Relaxed structures: Cu2CdSnTe2S2

Biaxial strain was applied to Cu2CdSnTe2S2 in the (001) plane. Positive strain is tensile. Indices refer to the conventional cell of the ordered crystal (Fmm2). The atoms and the rest of the lattice relaxed, so that the only stress is the imposed one.

Cu2CdSnTe2S2 (Fmm2), relaxed in AM05 (SIESTA):
{"group": "Fmm2", "cell": {"a": 8.331, "b": 8.339, "c": 11.582}, "sites": [["Cd", "4a", 0, 0, 0.0259], ["Cu", "8b", 0.25, 0.25, 0.2285], ["S", "8c", 0, 0.2401, 0.6441], ["Sn", "4a", 0, 0, 0.5105], ["Te", "8d", 0.2436, 0, 0.8592]]}

Cu2CdSnTe2S2 (Fmm2), +1% biaxial strain in the (001) plane, relaxed in PBEsol (our DFT code):
{"group": "Fmm2", "cell": {"a": 8.352, "b": 8.361, "c": 11.439}, "sites": [["Cd", "4a", 0, 0, 0.9765], ["Cu", "8b", 0.25, 0.25, 0.2698], ["S", "8c", 0, 0.2395, 0.3565], ["Sn", "4a", 0, 0, 0.4883], ["Te", "8d", 0.2462, 0, 0.1413]]}

Cu2CdSnTe2S2 (Fmm2), +1% biaxial strain in the (001) plane, relaxed in r2SCAN (our DFT code):
{"group": "Fmm2", "cell": {"a": 8.436, "b": 8.46, "c": 11.5}, "sites": [["Cd", "4a", 0, 0, 0.977], ["Cu", "8b", 0.25, 0.25, 0.2695], ["S", "8d", 0.237, 0, 0.3583], ["Sn", "4a", 0, 0, 0.4883], ["Te", "8c", 0, 0.2483, 0.1396]]}

Cu2CdSnTe2S2 (Fmm2), +1% biaxial strain in the (001) plane, relaxed in AM05 (SIESTA):
{"group": "Fmm2", "cell": {"a": 8.415, "b": 8.422, "c": 11.432}, "sites": [["Cd", "4a", 0, 0, 0.9738], ["Cu", "8b", 0.25, 0.25, 0.2714], ["S", "8c", 0, 0.2399, 0.3556], ["Sn", "4a", 0, 0, 0.4894], ["Te", "8d", 0.2439, 0, 0.1414]]}

Cu2CdSnTe2S2 (Fmm2), +2% biaxial strain in the (001) plane, relaxed in PBEsol (our DFT code):
{"group": "Fmm2", "cell": {"a": 8.435, "b": 8.444, "c": 11.288}, "sites": [["Cd", "4a", 0, 0, 0.9764], ["Cu", "8b", 0.25, 0.25, 0.2696], ["S", "8c", 0, 0.2393, 0.3563], ["Sn", "4a", 0, 0, 0.488], ["Te", "8d", 0.2467, 0, 0.1418]]}

Cu2CdSnTe2S2 (Fmm2), +2% biaxial strain in the (001) plane, relaxed in r2SCAN (our DFT code):
{"group": "Fmm2", "cell": {"a": 8.52, "b": 8.544, "c": 11.353}, "sites": [["Cd", "4a", 0, 0, 0.023], ["Cu", "8b", 0.25, 0.25, 0.2307], ["S", "8d", 0.2368, 0, 0.6418], ["Sn", "4a", 0, 0, 0.512], ["Te", "8c", 0, 0.2488, 0.8599]]}

Cu2CdSnTe2S2 (Fmm2), +2% biaxial strain in the (001) plane, relaxed in AM05 (SIESTA):
{"group": "Fmm2", "cell": {"a": 8.498, "b": 8.506, "c": 11.277}, "sites": [["Cd", "4a", 0, 0, 0.0263], ["Cu", "8b", 0.25, 0.25, 0.2285], ["S", "8c", 0, 0.2399, 0.6447], ["Sn", "4a", 0, 0, 0.511], ["Te", "8d", 0.2445, 0, 0.8581]]}

Cu2CdSnTe2S2 (Fmm2), +3% biaxial strain in the (001) plane, relaxed in PBEsol (our DFT code):
{"group": "Fmm2", "cell": {"a": 8.518, "b": 8.527, "c": 11.135}, "sites": [["Cd", "4a", 0, 0, 0.0237], ["Cu", "8b", 0.25, 0.25, 0.2306], ["S", "8c", 0, 0.2391, 0.6439], ["Sn", "4a", 0, 0, 0.5123], ["Te", "8d", 0.2471, 0, 0.8576]]}

Cu2CdSnTe2S2 (Fmm2), +3% biaxial strain in the (001) plane, relaxed in r2SCAN (our DFT code):
{"group": "Fmm2", "cell": {"a": 8.603, "b": 8.628, "c": 11.204}, "sites": [["Cd", "4a", 0, 0, 0.023], ["Cu", "8b", 0.25, 0.25, 0.231], ["S", "8d", 0.2365, 0, 0.6419], ["Sn", "4a", 0, 0, 0.5123], ["Te", "8c", 0, 0.2493, 0.8594]]}

Cu2CdSnTe2S2 (Fmm2), +3% biaxial strain in the (001) plane, relaxed in AM05 (SIESTA):
{"group": "Fmm2", "cell": {"a": 8.581, "b": 8.589, "c": 11.124}, "sites": [["Cd", "4a", 0, 0, 0.0266], ["Cu", "8b", 0.25, 0.25, 0.2285], ["S", "8c", 0, 0.2397, 0.645], ["Sn", "4a", 0, 0, 0.5112], ["Te", "8d", 0.2448, 0, 0.8575]]}

Cu2CdSnTe2S2 (Fmm2), +3% biaxial strain in the (001) plane, other dimensions held, relaxed in PBEsol (our DFT code):
{"group": "Fmm2", "cell": {"a": 8.518, "b": 8.527, "c": 11.587}, "sites": [["Cd", "4a", 0, 0, 0.0212], ["Cu", "8b", 0.25, 0.25, 0.2314], ["S", "8c", 0, 0.2393, 0.6429], ["Sn", "4a", 0, 0, 0.5126], ["Te", "8d", 0.2481, 0, 0.8588]]}

Cu2CdSnTe2S2 (Fmm2), +3% biaxial strain in the (001) plane, other dimensions held, relaxed in r2SCAN (our DFT code):
{"group": "Fmm2", "cell": {"a": 8.603, "b": 8.628, "c": 11.647}, "sites": [["Cd", "4a", 0, 0, 0.0207], ["Cu", "8b", 0.25, 0.25, 0.2319], ["S", "8d", 0.2367, 0, 0.6408], ["Sn", "4a", 0, 0, 0.5127], ["Te", "8c", 0, 0.2498, 0.3606]]}

Cu2CdSnTe2S2 (Fmm2), +3% biaxial strain in the (001) plane, other dimensions held, relaxed in AM05 (SIESTA):
{"group": "Fmm2", "cell": {"a": 8.581, "b": 8.589, "c": 11.583}, "sites": [["Cd", "4a", 0, 0, 0.0241], ["Cu", "8b", 0.25, 0.25, 0.2297], ["S", "8c", 0, 0.2402, 0.6439], ["Sn", "4a", 0, 0, 0.5115], ["Te", "8d", 0.2456, 0, 0.8587]]}
